Hf2MnNi (P4/mmm)

Hf2MnNi was modelled from Hf2RuNi (P4/mmm; itself made from CoFe by substitution) by replacing Ru by Mn.

The geometry is from PBEsol (VASP, 500 eV cutoff) under symmetry constraints. Single-point runs followed with rSCAN (VASP). Values from the machine-learned potential MACE-MPA-0 follow a separate relaxation.

Computing times, on virtual CPUs of a shared server
Method | k-points | One run
PBEsol (VASP) | 13×13×6 | 2.3 min on 1 CPU
rSCAN (VASP) | 13×13×6 | 8.9 min on 2 CPUs
MACE-MPA-0 | n/a | under 1 s on 1 CPU
One run is the wall time to compute the 4-atom cell from scratch, at fixed geometry with those k-points, plus any analysis of its bands, orbitals and charges, which differs between methods.

The density of states is a broadened average over interpolated bands, and can be 20% or more from the value at the Fermi level itself. The properties listed below are for a state with no moment on Mn or Ni. The formation energy's elemental references include antiferromagnetic fcc Mn. The Fermi velocity is from interpolated bands, which at times puts it 10 to 20% too low.

The crystal is tetragonal (P4/mmm). Its primitive cell in extended XYZ format, in Å:
4
Lattice="-3.1355 0 0 0 -3.1355 0 0 0 6.1918" pbc="T T T"
Ni -1.568 -1.568 0
Mn -1.568 -1.568 3.096
Hf 0 0 4.605
Hf 0 0 1.587

At 0 K, MACE-MPA-0 finds no imaginary vibration in a supercell of 16 atoms.

Property | PBEsol | MACE-MPA-0 | rSCAN
Formation energy (eV/atom) | −0.356 | −0.360 | n/a
Volume per atom (Å³) | 15.22 | 15.85 | n/a
Bulk modulus (GPa) | n/a | 133 | n/a
Density of states at E_F (states/eV per atom) | 0.73 | n/a | 0.59
Mean Fermi velocity (10⁵ m/s) | 3.6 | n/a | 4.1

It has no band gap in PBEsol, and the states at the Fermi level are mainly Mn d, Ni d and Hf d.